Relaxed structures: Ga3AsSb2

Films of Ga3AsSb2 with (100) faces were cut to different thicknesses. Each has the bulk's composition, and bare surfaces. Indices refer to the conventional cell of the ordered crystal (I-4m2). On the cubic axes of the simpler crystal in which As and Sb aren't told apart, (100) is of the type {110}. The in-plane lattice was held at the bulk's, and all atoms relaxed.

The (100) surface of Ga3AsSb2 (I-4m2), 8.5 Å film, relaxed in PBEsol (VASP):
24
Lattice="17.8251 0 0 0 4.2276 0 0 0 19.3424" pbc="T T F"
Sb 16.064 0 6.161
As 4.563 0 6.258
Sb 10.675 0 6.264
Ga 3.407 2.114 6.887
Ga 9.349 2.114 7.043
Ga 14.891 2.114 7.167
Ga 5.728 0 8.431
Ga 17.569 0 8.36
Sb 1.325 2.114 8.49
Ga 11.815 0 8.682
Sb 7.295 2.114 8.668
As 13.181 2.114 8.888
As 4.268 0 10.454
Sb 16.207 0 10.675
Ga 2.902 2.114 10.66
Sb 10.237 0 10.853
Ga 14.64 2.114 10.911
Ga 8.657 2.114 10.982
Ga 5.979 0 12.175
Ga 0.437 0 12.299
Ga 12.32 0 12.455
Sb 1.763 2.114 13.079
As 13.476 2.114 13.084
Sb 7.152 2.114 13.181

The (100) surface of Ga3AsSb2 (I-4m2), 10.6 Å film, relaxed in PBEsol (VASP):
30
Lattice="17.8251 0 0 0 4.2276 0 0 0 21.4565" pbc="T T F"
Sb 10.583 0 6.174
Sb 16.284 0 6.176
As 4.597 0 6.423
Ga 3.425 2.114 6.975
Ga 9.274 2.114 6.965
Ga 15.045 2.114 7.078
Ga 11.867 0 8.517
Ga 17.612 0 8.492
Ga 5.681 0 8.645
Sb 1.359 2.114 8.575
Sb 7.253 2.114 8.624
As 13.218 2.114 8.674
As 4.317 0 10.728
Sb 10.4 0 10.728
Sb 16.171 0 10.728
Ga 2.93 2.114 10.728
Ga 8.848 2.114 10.728
Ga 14.597 2.114 10.728
Ga 5.681 0 12.811
Sb 7.253 2.114 12.833
As 13.218 2.114 12.782
Ga 11.867 0 12.939
Sb 1.359 2.114 12.881
Ga 17.612 0 12.964
Ga 15.045 2.114 14.378
Ga 3.425 2.114 14.481
Ga 9.274 2.114 14.492
As 4.597 0 15.033
Sb 10.583 0 15.283
Sb 16.284 0 15.281
